Relaxed structures: ZrTiO4

Films of ZrTiO4 with (001) faces were cut to different thicknesses. Each has the bulk's composition, and bare surfaces. Indices refer to the conventional cell of the ordered crystal (P2/c). On the tetragonal axes of the simpler crystal in which Ti and Zr aren't told apart, (001) is of the type {001}. The in-plane lattice was held at the bulk's, and all atoms relaxed.

The (001) surface of ZrTiO4 (P2/c), 5.1 Å film, relaxed in PBE (SIESTA):
12
Lattice="5.5216 0 0 0 5.5392 0 0 0 16.542" pbc="T T F"
O 3.407 2.073 6.434
O 0.856 5.074 6.432
Zr 4.717 3.403 6.984
Ti 2.021 0.681 7.103
O 0.815 2.215 7.504
O 3.521 5.004 7.491
O 4.606 3.324 9.039
O 1.9 0.535 9.051
Ti 3.4 4.858 9.439
Zr 0.704 2.136 9.558
O 4.565 0.465 10.11
O 2.014 3.467 10.108

The (001) surface of ZrTiO4 (P2/c), 7.6 Å film, relaxed in PBE (SIESTA):
18
Lattice="5.5216 0 0 0 5.5392 0 0 0 19.0893" pbc="T T F"
O 3.424 2.074 6.443
O 0.895 5.026 6.435
Zr 4.757 3.422 6.965
Ti 2.069 0.665 7.076
O 0.783 2.137 7.444
O 3.535 4.986 7.517
O 4.664 3.389 9.042
O 1.995 0.528 9.055
Zr 0.627 2.025 9.545
Ti 3.388 4.824 9.545
O 4.781 0.528 10.034
O 2.112 3.389 10.048
O 0.472 2.137 11.645
O 3.241 4.986 11.573
Ti 4.707 0.665 12.013
Zr 2.019 3.422 12.124
O 3.352 2.074 12.646
O 0.359 5.026 12.654

The (001) surface of ZrTiO4 (P2/c), 10.2 Å film, relaxed in PBE (SIESTA):
24
Lattice="5.5216 0 0 0 5.5392 0 0 0 21.6366" pbc="T T F"
O 3.394 2.099 6.422
O 0.867 5.04 6.426
Zr 4.737 3.446 6.942
Ti 2.042 0.693 7.056
O 0.74 2.141 7.416
O 3.511 5.009 7.491
O 2.006 0.596 9.039
O 4.659 3.436 9.023
Zr 0.616 2.054 9.527
Ti 3.404 4.875 9.502
O 4.727 0.612 10.032
O 2.047 3.504 9.987
O 0.563 2.035 11.65
O 3.404 4.927 11.605
Ti 4.727 0.665 12.135
Zr 1.994 3.485 12.11
O 3.472 2.103 12.613
O 0.603 4.943 12.598
O 4.62 0.53 14.145
O 1.87 3.398 14.22
Ti 0.568 4.846 14.581
Zr 3.395 2.094 14.695
O 1.743 0.499 15.211
O 4.738 3.44 15.215
